Computed properties of Rh6CoNi (Pmma)

This crystal was modelled from Rh3Co (Pm-3m) by making a 2 + 2 superlattice of Co and Ni (110) planes.

Method
We optimised the atoms and lattice with plane-wave PBEsol in VASP, keeping the symmetry. We then ran r2SCAN (Quantum ESPRESSO) on the result. For comparison we relaxed it with the machine-learned potential MACE-MPA-0.

Computing times, on virtual CPUs of a shared Intel Xeon server
Method | k-points | One run
PBEsol (VASP) | 9×6×3 | not given
r2SCAN (Quantum ESPRESSO) | 9×6×3 | 1.8 h on 16 CPUs
MACE-MPA-0 | n/a | under 1 s on 1 CPU
PBEsol+DMFT (w2dynamics) | 10×6×4 | not given
One run is the wall time to compute the 16-atom cell from scratch, at fixed geometry with those k-points, plus any analysis of its bands, orbitals and charges, which differs between methods. DMFT's k-points and times are for primitive cells, which can have fewer atoms, and one run covers its bands and all the iterations of its loop.

Bulk Rh6CoNi (2 + 2 superlattice) was computed with parallel spins. At its relaxed geometry under PBEsol, one antiparallel start ends within 15 meV per magnetic atom, so the true order is left open. The k-mesh alone can make changes of about 3% in the density of states, so its trend here is hardly resolved.

Properties
Property | Method and value
Formation energy (eV/atom) | PBEsol gives 0.057, MACE-MPA-0 gives 0.045
Spin moment per atom (μB) | PBEsol gives 0.56, r2SCAN gives 0.81
Volume per atom (Å³) | PBEsol gives 12.88, MACE-MPA-0 gives 13.59
Bulk modulus (GPa) | MACE-MPA-0 gives 253

It has no band gap in PBEsol, and the states at the Fermi level are mainly Rh d. In Quantum ESPRESSO, PBEsol converged to another spin state. Dynamical mean-field theory (PBEsol+DMFT in w2dynamics; U = 7.3 eV and J = 0.88 eV on Co d; U = 8.5 eV and J = 0.93 eV on Ni d; U = 4.5 eV and J = 0.67 eV on Rh d) describes the paramagnet at 600 K. Such results depend on U and J. The paramagnet is a Fermi liquid. It has a mass enhancement of 1.6 and unscreened d moments of up to 1.0 μB.

Stability
At 0 K, MACE-MPA-0 finds no imaginary vibration in a supercell of 64 atoms. In PBEsol it is unstable against its elements.

Structure
The crystal is orthorhombic (Pmma). Its primitive cell in extended XYZ format, in Å:
16
Lattice="3.7158 0 0 0 5.2658 0 0 0 10.5344" pbc="T T T"
Ni 0 0 0.013
Ni 0 2.633 2.621
Co 0 0 5.251
Co 0 2.633 7.917
Rh 0 2.633 10.53
Rh 0 2.633 5.274
Rh 0 0 2.638
Rh 0 0 7.894
Rh 1.858 1.316 1.317
Rh 1.858 1.316 6.584
Rh 1.858 3.955 3.961
Rh 1.858 3.944 9.207
Rh 1.858 3.949 1.317
Rh 1.858 3.949 6.584
Rh 1.858 1.311 3.961
Rh 1.858 1.322 9.207